Relaxed structures: Hf2PtS2Se4

In Hf2PtS2Se4, a fraction x of the Se atoms was replaced by Te. Every composition used one cell of 9 atoms with 4 of these sites, and the atoms and the lattice relaxed.

Hf2PtS2TeSe3 (Cm), relaxed in rev-vdW-DF2 (VASP):
{"group": "Cm", "cell": {"a": 14.136, "b": 3.723, "c": 8.525, "beta": 107.29}, "sites": [["Hf", "2a", 0.1654, 0.5, 0.3177], ["Hf", "2a", 0.489, 0.5, 0.9701], ["Pt", "2a", 0.3424, 0, 0.6837], ["S", "2a", 0.1836, 0, 0.1321], ["S", "2a", 0.309, 0.5, 0.8508], ["Se", "2a", 0.0351, 0.5, 0.7916], ["Se", "2a", 0.1567, 0, 0.5441], ["Se", "2a", 0.3624, 0.5, 0.4933], ["Te", "2a", 0.4563, 0, 0.2168]]}

Hf2PtS2Te2Se2 (Cm), relaxed in rev-vdW-DF2 (VASP):
{"group": "Cm", "cell": {"a": 14.261, "b": 3.688, "c": 9.27, "beta": 111.77}, "sites": [["Hf", "2a", 0.0035, 0, 0.9899], ["Hf", "2a", 0.3243, 0, 0.6429], ["Pt", "2a", 0.1648, 0.5, 0.3548], ["S", "2a", 0.1829, 0, 0.1938], ["S", "2a", 0.3177, 0.5, 0.8316], ["Se", "2a", 0.1285, 0, 0.5188], ["Se", "2a", 0.3615, 0.5, 0.4682], ["Te", "2a", 0.0563, 0.5, 0.801], ["Te", "2a", 0.4607, 0, 0.1989]]}

Hf2PtS2Te3Se (Cm), relaxed in rev-vdW-DF2 (VASP):
{"group": "Cm", "cell": {"a": 14.447, "b": 3.757, "c": 9.236, "beta": 110.32}, "sites": [["Hf", "2a", 0.0112, 0, 0.0231], ["Hf", "2a", 0.3331, 0, 0.6924], ["Pt", "2a", 0.1578, 0.5, 0.3125], ["S", "2a", 0.1888, 0, 0.1601], ["S", "2a", 0.3138, 0.5, 0.8539], ["Se", "2a", 0.1436, 0, 0.492], ["Te", "2a", 0.0435, 0.5, 0.8014], ["Te", "2a", 0.3555, 0.5, 0.4638], ["Te", "2a", 0.4526, 0, 0.2009]]}

Hf2PtS2Te4 (Cm), relaxed in rev-vdW-DF2 (VASP):
{"group": "Cm", "cell": {"a": 14.432, "b": 3.835, "c": 9.085, "beta": 108.13}, "sites": [["Hf", "2a", 0.1559, 0.5, 0.2948], ["Hf", "2a", 0.484, 0.5, 0.9766], ["Pt", "2a", 0.3475, 0, 0.6935], ["S", "2a", 0.1835, 0, 0.1411], ["S", "2a", 0.3111, 0.5, 0.8491], ["Te", "2a", 0.0496, 0.5, 0.8052], ["Te", "2a", 0.1533, 0, 0.539], ["Te", "2a", 0.3629, 0.5, 0.4963], ["Te", "2a", 0.4523, 0, 0.2045]]}
